Triclinic Si4SeS from first principles

This crystal was derived from Si2Se (Cmcm) by replacing 50% of the Se by S in an ordered pattern.

Method
We optimised the atoms and lattice with plane-wave r2SCAN+rVV10 in VASP, keeping the symmetry. We then ran the hybrid HSE06 (VASP) and the hybrid r2SCANh (VASP) on the result. For comparison we relaxed it with rev-vdW-DF2 (VASP).

Computing times, on virtual CPUs of a shared AMD EPYC server
Method | k-points | One run
r2SCAN+rVV10 (VASP) | 5×5×3 | not given
rev-vdW-DF2 (VASP) | 5×5×3 | not given
r2SCAN (GPAW) | 5×5×3 | 4.5 min on 2 CPUs
HSE06 (VASP) | 3×3×2 | not given
r2SCANh (VASP) | 3×3×2 | not given
One run is the wall time to compute the 12-atom cell from scratch, at fixed geometry with those k-points, plus any analysis of its bands, orbitals and charges, which differs between methods.

The formation energy's elemental references include the S8 molecule. r2SCANh is a global hybrid on r2SCAN.

Structure
The crystal is triclinic (P-1). Its primitive cell in fractional coordinates:
a, b, c = 5.263, 5.255, 9.805 Å; α, β, γ = 81.56°, 98.43°, 95.52°
Si 0.1429 0.1069 0.0762
Si 0.6451 0.605 0.0761
Si 0.3549 0.395 0.9239
Si 0.8571 0.8931 0.9238
Si 0.9228 0.3162 0.2141
Si 0.4334 0.8271 0.2126
Si 0.5666 0.1729 0.7874
Si 0.0772 0.6838 0.7859
S 0.2883 0.9634 0.6492
S 0.7117 0.0366 0.3508
Se 0.7833 0.4657 0.634
Se 0.2167 0.5343 0.366

Properties
Property | r2SCAN+rVV10 | HSE06 | rev-vdW-DF2 | r2SCANh
Band gap (eV) | 0.14 | 0.65 | 0.00 | 0.66
Formation energy (eV/atom) | −0.254 | n/a | −0.218 | n/a
Volume per atom (Å³) | 22.05 | n/a | 22.11 | n/a
Bulk modulus (GPa) | 40 | n/a | 38 | n/a
Shear modulus (GPa) | 28 | n/a | 27 | n/a

The r2SCAN+rVV10 gap is so narrow that the bands may be crossed or inverted.

Stability
At 0 K, rev-vdW-DF2 finds no imaginary vibration at the zone centre.